Crystal record: NaNiZrF7 (Cmcm)

The starting structure is that of TlCdZrF7 (Cmcm), with Cd replaced by Ni, and Tl replaced by Na.

VASP relaxed the atoms and the lattice in PBE+U, with PBE PAW potentials (F, Na_pv, Ni_pv, Zr_sv), a 520 eV cutoff, Gaussian smearing of 0.05 eV, U = 6.2 eV on Ni d and 4×4×3 k-points along the computed cell's own vectors. r2SCAN was run once at that geometry, with no U, from the same starting spins. The spins are collinear and spin–orbit coupling is left out, so no moment has an orbital part. An atom's moment is the part within a sphere round it, so the atoms' moments needn't add up to the cell's. In a test, such moments on V to Ni lay typically 0.2 to 0.4 μB from measured ordered moments. In a test, a search of spin orders like the one below ended with antiparallel spins for three in four known antiferromagnets, and with parallel ones for seven in eight ferromagnets.

Computing times, on virtual CPUs of a shared Intel Xeon server
Method | k-points | Work | Runs | Total CPU time
PBE+U (VASP) | 4×4×3 | 1 cell of 20 atoms, relaxed | 5 | 1.7 h
r2SCAN (VASP) | 4×4×3 | 1 cell of 20 atoms, fixed geometry | 1 | 78 min
A total includes any relaxation, mostly from another method's geometry, and further runs for band edges, spin states, other properties or references, whose cells and meshes can differ.

A machine-learned potential finds that the relaxed structure, once disturbed, distorts and gains about 47 meV per atom or more. The PBE+U formation energy is against the pure elements, each relaxed by the same method but with no U on Ni. It includes the fitted corrections of Wang et al. (2021) that the Materials Project uses: −0.462 eV for each F and −2.541 eV for each Ni. In a test on known compounds, such values lay typically 0.05 eV per atom from measured enthalpies, and over 0.18 in one case of ten. It doesn't show whether the crystal is stable against other compounds.

The crystal is orthorhombic, Cmcm (No. 63), with a = 6.559 Å, b = 10.838 Å, c = 7.979 Å. These and the sites are of the conventional cell, and the computed one has 20 atoms.

Element | Site | Position | Spin moment in PBE+U (μB) | Spin moment in r2SCAN (μB)
F | 8f | 0, 0.1980, 0.5033 | 0.02 | 0.03
F | 8g | 0.3061, 0.1308, 1/4 | 0.00 | 0.01
F | 8g | 0.1866, 0.3451, 1/4 | 0.02 | 0.03
F | 4c | 0, 0.0034, 3/4 | 0.02 | 0.03
Na | 4b | 0, 1/2, 0 | 0.00 | 0.00
Ni | 4c | 0, 0.1871, 3/4 | 1.86 | 1.79
Zr | 4c | 0, 0.1852, 1/4 | 0.01 | 0.02

Net spin moment of the 20-atom cell: PBE+U gives 4.00 μB, r2SCAN gives 4.00 μB
Formation energy: PBE+U gives −3.324 eV/atom
Volume: PBE+U gives 14.18 Å³ per atom

In PBE+U the state given has parallel spins, and a gap at the computed k-points. Its spins started with sizes of 3 μB on Ni. The crystal was first relaxed from a start with parallel spins, and one other pattern of signs was then tried at that geometry. The first state is the one given. The other had antiparallel spins that cancel, and lay within 1 meV per atom of Ni of it, above or below. So small a difference leaves the true order open. The relaxation kept the symmetry of the atoms and their starting spins. Any distortions of under 0.02 Å were then averaged out.